Relaxed structures: MgPb2SnSe4

In MgPb2SnSe4, every Se atom was replaced by S or Te. Each began in the structure of MgPb2SnSe4, and the atoms and the lattice relaxed within its symmetry.

MgPb2SnSe4 (C2/m), relaxed in PBEsol (our DFT code):
{"group": "C2/m", "cell": {"a": 13.931, "b": 4.173, "c": 7.252, "beta": 100.11}, "sites": [["Mg", "2a", 0, 0, 0], ["Pb", "4i", 0.2493, 0, 0.754], ["Se", "4i", 0.1106, 0.5, 0.8862], ["Se", "4i", 0.1175, 0, 0.3555], ["Sn", "2d", 0, 0.5, 0.5]]}

MgPb2SnSe4 (C2/m), relaxed in LDA (CP2K):
{"group": "C2/m", "cell": {"a": 13.777, "b": 4.135, "c": 7.172, "beta": 99.96}, "sites": [["Mg", "2a", 0, 0, 0], ["Pb", "4i", 0.2499, 0.5, 0.246], ["Se", "4i", 0.1123, 0.5, 0.885], ["Se", "4i", 0.119, 0, 0.3585], ["Sn", "2d", 0, 0.5, 0.5]]}

MgPb2SnTe4 (C2/m), relaxed in r2SCAN (our DFT code):
{"group": "C2/m", "cell": {"a": 14.975, "b": 4.487, "c": 7.769, "beta": 99.93}, "sites": [["Mg", "2a", 0, 0, 0], ["Pb", "4i", 0.2486, 0, 0.7521], ["Sn", "2d", 0, 0.5, 0.5], ["Te", "4i", 0.1128, 0.5, 0.8833], ["Te", "4i", 0.1186, 0, 0.3599]]}

MgPb2SnTe4 (C2/m), relaxed in LDA (CP2K):
{"group": "C2/m", "cell": {"a": 14.648, "b": 4.408, "c": 7.596, "beta": 99.69}, "sites": [["Mg", "2a", 0, 0, 0], ["Pb", "4i", 0.2486, 0, 0.7513], ["Sn", "2d", 0, 0.5, 0.5], ["Te", "4i", 0.1151, 0.5, 0.8815], ["Te", "4i", 0.1205, 0, 0.364]]}

MgPb2SnS4 (C2/m), held on the lattice of MgPb2SnSe4, relaxed in PBEsol (our DFT code):
{"group": "C2/m", "cell": {"a": 13.931, "b": 4.173, "c": 7.252, "beta": 100.11}, "sites": [["Mg", "2a", 0, 0, 0], ["Pb", "4i", 0.2375, 0.5, 0.234], ["S", "4i", 0.1107, 0, 0.3412], ["S", "4i", 0.1124, 0.5, 0.8874], ["Sn", "2d", 0, 0.5, 0.5]]}

MgPb2SnS4 (C2/m), held on the lattice of MgPb2SnSe4, relaxed in r2SCAN (our DFT code):
{"group": "C2/m", "cell": {"a": 14.082, "b": 4.211, "c": 7.344, "beta": 100.31}, "sites": [["Mg", "2a", 0, 0, 0], ["Pb", "4i", 0.2324, 0.5, 0.23], ["S", "4i", 0.1075, 0, 0.3345], ["S", "4i", 0.1124, 0.5, 0.8895], ["Sn", "2d", 0, 0.5, 0.5]]}

MgPb2SnS4 (C2/m), held on the lattice of MgPb2SnSe4, relaxed in LDA (CP2K):
{"group": "C2/m", "cell": {"a": 13.779, "b": 4.135, "c": 7.17, "beta": 99.94}, "sites": [["Mg", "2a", 0, 0, 0], ["Pb", "4i", 0.2396, 0.5, 0.2363], ["S", "4i", 0.1133, 0, 0.3457], ["S", "4i", 0.1135, 0.5, 0.8884], ["Sn", "2d", 0, 0.5, 0.5]]}
